Relaxed structures: Mn2Co3Si

Films of Mn2Co3Si with (010) faces were cut to different thicknesses. Each has the bulk's composition, and bare surfaces. Indices refer to the conventional cell of the ordered crystal (Cmmm). The in-plane lattice was held at the bulk's, and all atoms relaxed.

The (010) surface of Mn2Co3Si (Cmmm), 6.0 Å film, spin-polarized, relaxed in PBEsol:
12
Lattice="5.5664 0 0 0 3.9483 0 0 0 17.0447" pbc="T T F"
Mn 0 0 6.469
Si 2.783 0 6.569
Co 1.478 1.974 6.643
Co 4.088 1.974 6.643
Co 1.394 0 8.522
Co 4.172 0 8.522
Mn 0 1.974 8.522
Mn 2.783 1.974 8.522
Co 1.478 1.974 10.402
Co 4.088 1.974 10.402
Si 2.783 0 10.476
Mn 0 0 10.576

The (010) surface of Mn2Co3Si (Cmmm), 6.0 Å film, spin-polarized, relaxed in r2SCAN (doubtful):
12
Lattice="5.626 0 0 0 3.9729 0 0 0 17.0447" pbc="T T F"
Mn 0 0 6.474
Co 1.51 1.986 6.477
Co 4.116 1.986 6.477
Si 2.813 0 6.676
Co 1.402 0 8.522
Co 4.224 0 8.522
Mn 0 1.986 8.522
Mn 2.813 1.986 8.522
Si 2.813 0 10.369
Mn 0 0 10.571
Co 1.51 1.986 10.567
Co 4.116 1.986 10.567

The (010) surface of Mn2Co3Si (Cmmm), 11.9 Å film, spin-polarized, relaxed in PBEsol:
24
Lattice="5.5664 0 0 0 3.9483 0 0 0 23.0009" pbc="T T F"
Mn 0 0 6.446
Si 2.783 0 6.558
Co 1.487 1.974 6.673
Co 4.079 1.974 6.673
Co 1.393 0 8.526
Co 4.173 0 8.526
Mn 0 1.974 8.493
Mn 2.783 1.974 8.566
Si 2.783 0 10.421
Mn 0 0 10.495
Co 1.441 1.974 10.56
Co 4.125 1.974 10.56
Co 1.441 0 12.441
Co 4.125 0 12.441
Mn 0 1.974 12.506
Si 2.783 1.974 12.58
Mn 2.783 0 14.435
Mn 0 0 14.508
Co 1.393 1.974 14.475
Co 4.173 1.974 14.475
Co 1.487 0 16.328
Co 4.079 0 16.328
Si 2.783 1.974 16.443
Mn 0 1.974 16.555

The (010) surface of Mn2Co3Si (Cmmm), 11.9 Å film, spin-polarized, relaxed in r2SCAN (doubtful: this method may have relaxed the cell to another structure than the given one):
24
Lattice="5.626 0 0 0 3.9729 0 0 0 23.0009" pbc="T T F"
Mn 0 0 6.474
Co 1.513 1.986 6.458
Co 4.113 1.986 6.458
Si 2.813 0 6.661
Co 1.417 0 8.511
Co 4.209 0 8.511
Mn 0 1.986 8.468
Mn 2.813 1.986 8.505
Si 2.813 0 10.444
Mn 0 0 10.511
Co 1.471 1.986 10.537
Co 4.155 1.986 10.537
Co 1.471 0 12.464
Co 4.155 0 12.464
Mn 0 1.986 12.49
Si 2.813 1.986 12.557
Mn 0 0 14.533
Mn 2.813 0 14.496
Co 1.417 1.986 14.49
Co 4.209 1.986 14.49
Si 2.813 1.986 16.339
Co 1.513 0 16.543
Co 4.113 0 16.543
Mn 0 1.986 16.527

The (010) surface of Mn2Co3Si (Cmmm), 17.9 Å film, spin-polarized, relaxed in PBEsol:
36
Lattice="5.5664 0 0 0 3.9483 0 0 0 28.9571" pbc="T T F"
Mn 0 0 6.448
Si 2.783 0 6.561
Co 1.487 1.974 6.669
Co 4.079 1.974 6.669
Co 1.394 0 8.526
Co 4.172 0 8.526
Mn 0 1.974 8.49
Mn 2.783 1.974 8.563
Si 2.783 0 10.429
Mn 0 0 10.496
Co 1.442 1.974 10.554
Co 4.124 1.974 10.554
Co 1.446 0 12.453
Co 4.121 0 12.453
Mn 0 1.974 12.493
Si 2.783 1.974 12.567
Mn 0 0 14.479
Mn 2.783 0 14.479
Co 1.402 1.974 14.479
Co 4.164 1.974 14.479
Si 2.783 1.974 16.39
Co 1.446 0 16.505
Co 4.121 0 16.505
Mn 0 1.974 16.464
Co 1.442 1.974 18.403
Co 4.124 1.974 18.403
Mn 0 0 18.461
Si 2.783 0 18.528
Co 1.394 0 20.431
Co 4.172 0 20.431
Mn 2.783 1.974 20.394
Mn 0 1.974 20.467
Co 1.487 1.974 22.288
Co 4.079 1.974 22.288
Si 2.783 0 22.397
Mn 0 0 22.509

The (010) surface of Mn2Co3Si (Cmmm), 17.9 Å film, spin-polarized, relaxed in r2SCAN (doubtful: this method may have relaxed the cell to another structure than the given one):
36
Lattice="5.626 0 0 0 3.9729 0 0 0 28.9571" pbc="T T F"
Co 1.513 1.986 6.443
Co 4.113 1.986 6.443
Mn 0 0 6.459
Si 2.813 0 6.646
Co 1.417 0 8.495
Co 4.209 0 8.495
Mn 0 1.986 8.454
Mn 2.813 1.986 8.491
Si 2.813 0 10.427
Mn 0 0 10.492
Co 1.471 1.986 10.524
Co 4.155 1.986 10.524
Co 1.475 0 12.444
Co 4.151 0 12.444
Mn 0 1.986 12.482
Si 2.813 1.986 12.544
Mn 0 0 14.479
Mn 2.813 0 14.479
Co 1.434 1.986 14.479
Co 4.192 1.986 14.479
Si 2.813 1.986 16.413
Co 1.475 0 16.513
Co 4.151 0 16.513
Mn 0 1.986 16.475
Co 1.471 1.986 18.434
Co 4.155 1.986 18.434
Mn 0 0 18.465
Si 2.813 0 18.53
Co 1.417 0 20.462
Co 4.209 0 20.462
Mn 0 1.986 20.503
Mn 2.813 1.986 20.466
Si 2.813 0 22.311
Mn 0 0 22.498
Co 1.513 1.986 22.514
Co 4.113 1.986 22.514
